Relaxed structures: AsPN2Cl4

In AsPN2Cl4, every Cl atom was replaced by F, Br or I. Each began in the structure of AsPN2Cl4, and the atoms and the lattice relaxed within its symmetry.

AsPN2Br4 (Cm), held on the lattice of AsPN2Cl4, relaxed in PBE+D3(BJ) (GPAW):
{"group": "Cm", "cell": {"a": 6.662, "b": 11.503, "c": 4.975, "beta": 90.37}, "sites": [["As", "2a", 0.1187, 0, 0.9847], ["Br", "4b", 0.1933, 0.3519, 0.6054], ["Br", "4b", 0.315, 0.1572, 0.1059], ["N", "2a", 0.0947, 0, 0.6309], ["N", "2a", 0.3893, 0.5, 0.1585], ["P", "2a", 0.3808, 0.5, 0.4814]]}
